Relaxed structures: Ti4AlN3

The amount of Sb in Ti4AlN3 was varied, by putting it in place of one Al atom in cells of 48 and 32 atoms. In each cell the atoms and the lattice relaxed.

Sb substituting for Al in Ti4AlN3 (P63/mmc), 16.7% Sb, relaxed in r2SCAN (VASP):
{"group": "P-62m", "cell": {"a": 5.189, "c": 23.402}, "sites": [["Al", "2d", "1/3", "2/3", 0.5], ["Al", "3f", 0, 0.3335, 0], ["N", "2e", 0, 0, 0.1442], ["N", "4h", "1/3", "2/3", 0.1442], ["N", "6i", 0, 0.3342, 0.3543], ["N", "6i", 0, 0.6666, 0.2495], ["Sb", "1b", 0, 0, 0.5], ["Ti", "2e", 0, 0, 0.303], ["Ti", "4h", "1/3", "2/3", 0.3032], ["Ti", "6i", 0, 0.3336, 0.1957], ["Ti", "6i", 0, 0.6658, 0.4038], ["Ti", "6i", 0, 0.6666, 0.0953]]}

Sb substituting for Al in Ti4AlN3 (P63/mmc), 16.7% Sb, relaxed in PBEsol (VASP):
{"group": "P-62m", "cell": {"a": 5.153, "c": 23.246}, "sites": [["Al", "2d", "1/3", "2/3", 0.5], ["Al", "3f", 0, 0.3334, 0], ["N", "2e", 0, 0, 0.1441], ["N", "4h", "1/3", "2/3", 0.1441], ["N", "6i", 0, 0.3344, 0.3545], ["N", "6i", 0, 0.6666, 0.2496], ["Sb", "1b", 0, 0, 0.5], ["Ti", "2e", 0, 0, 0.303], ["Ti", "4h", "1/3", "2/3", 0.3031], ["Ti", "6i", 0, 0.3334, 0.1959], ["Ti", "6i", 0, 0.6663, 0.4033], ["Ti", "6i", 0, 0.6666, 0.0959]]}

Sb substituting for Al in Ti4AlN3 (P63/mmc), 16.7% Sb, relaxed in vdW-DF3-opt2 (Quantum ESPRESSO):
{"group": "P-62m", "cell": {"a": 5.178, "c": 23.33}, "sites": [["Al", "2d", "1/3", "2/3", 0.5], ["Al", "3f", 0, 0.3335, 0], ["N", "2e", 0, 0, 0.1439], ["N", "4h", "1/3", "2/3", 0.1439], ["N", "6i", 0, 0.3344, 0.3545], ["N", "6i", 0, 0.6666, 0.2495], ["Sb", "1b", 0, 0, 0.5], ["Ti", "2e", 0, 0, 0.303], ["Ti", "4h", "1/3", "2/3", 0.3031], ["Ti", "6i", 0, 0.3335, 0.1957], ["Ti", "6i", 0, 0.666, 0.4035], ["Ti", "6i", 0, 0.6666, 0.0955]]}

Sb substituting for Al in Ti4AlN3 (P63/mmc), 25% Sb, relaxed in r2SCAN (VASP):
{"group": "P-6m2", "cell": {"a": 3.011, "c": 46.646}, "sites": [["Al", "1b", 0, 0, 0.5], ["Al", "2h", "1/3", "2/3", 0.2504], ["N", "2g", 0, 0, 0.1783], ["N", "2g", 0, 0, 0.3226], ["N", "2h", "1/3", "2/3", 0.0733], ["N", "2h", "1/3", "2/3", 0.4278], ["N", "2i", "2/3", "1/3", 0.1259], ["N", "2i", "2/3", "1/3", 0.3752], ["Sb", "1a", 0, 0, 0], ["Ti", "2g", 0, 0, 0.0987], ["Ti", "2g", 0, 0, 0.4021], ["Ti", "2h", "1/3", "2/3", 0.1525], ["Ti", "2h", "1/3", "2/3", 0.3483], ["Ti", "2i", "2/3", "1/3", 0.049], ["Ti", "2i", "2/3", "1/3", 0.2029], ["Ti", "2i", "2/3", "1/3", 0.2981], ["Ti", "2i", "2/3", "1/3", 0.4524]]}

Sb substituting for Al in Ti4AlN3 (P63/mmc), 25% Sb, relaxed in PBEsol (VASP):
{"group": "P-6m2", "cell": {"a": 2.991, "c": 46.311}, "sites": [["Al", "1b", 0, 0, 0.5], ["Al", "2h", "1/3", "2/3", 0.2503], ["N", "2g", 0, 0, 0.1783], ["N", "2g", 0, 0, 0.3225], ["N", "2h", "1/3", "2/3", 0.0731], ["N", "2h", "1/3", "2/3", 0.4279], ["N", "2i", "2/3", "1/3", 0.1258], ["N", "2i", "2/3", "1/3", 0.3752], ["Sb", "1a", 0, 0, 0], ["Ti", "2g", 0, 0, 0.0987], ["Ti", "2g", 0, 0, 0.402], ["Ti", "2h", "1/3", "2/3", 0.1523], ["Ti", "2h", "1/3", "2/3", 0.3484], ["Ti", "2i", "2/3", "1/3", 0.0492], ["Ti", "2i", "2/3", "1/3", 0.2025], ["Ti", "2i", "2/3", "1/3", 0.2984], ["Ti", "2i", "2/3", "1/3", 0.4521]]}

Sb substituting for Al in Ti4AlN3 (P63/mmc), 25% Sb, relaxed in vdW-DF3-opt2 (Quantum ESPRESSO):
{"group": "P-6m2", "cell": {"a": 3.006, "c": 46.463}, "sites": [["Al", "1b", 0, 0, 0.5], ["Al", "2h", "1/3", "2/3", 0.2505], ["N", "2g", 0, 0, 0.1785], ["N", "2g", 0, 0, 0.3225], ["N", "2h", "1/3", "2/3", 0.0732], ["N", "2h", "1/3", "2/3", 0.428], ["N", "2i", "2/3", "1/3", 0.1259], ["N", "2i", "2/3", "1/3", 0.3753], ["Sb", "1a", 0, 0, 0], ["Ti", "2g", 0, 0, 0.0988], ["Ti", "2g", 0, 0, 0.4021], ["Ti", "2h", "1/3", "2/3", 0.1525], ["Ti", "2h", "1/3", "2/3", 0.3484], ["Ti", "2i", "2/3", "1/3", 0.0492], ["Ti", "2i", "2/3", "1/3", 0.2028], ["Ti", "2i", "2/3", "1/3", 0.2982], ["Ti", "2i", "2/3", "1/3", 0.4523]]}
